Relaxed structures: TaTi3Se8

In TaTi3Se8, every Se atom was replaced by S or Te. Each began in the structure of TaTi3Se8, and the atoms and the lattice relaxed within its symmetry.

TaTi3S8 (P-3m1), held on the lattice of TaTi3Se8, relaxed in PBE+D3(BJ) (GPAW):
{"group": "P-3m1", "cell": {"a": 3.472, "c": 23.656}, "sites": [["S", "2d", "1/3", "2/3", 0.1915], ["S", "2d", "1/3", "2/3", 0.441], ["S", "2d", "1/3", "2/3", 0.6904], ["S", "2d", "1/3", "2/3", 0.9369], ["Ta", "1a", 0, 0, 0], ["Ti", "1b", 0, 0, 0.5], ["Ti", "2c", 0, 0, 0.2508]]}
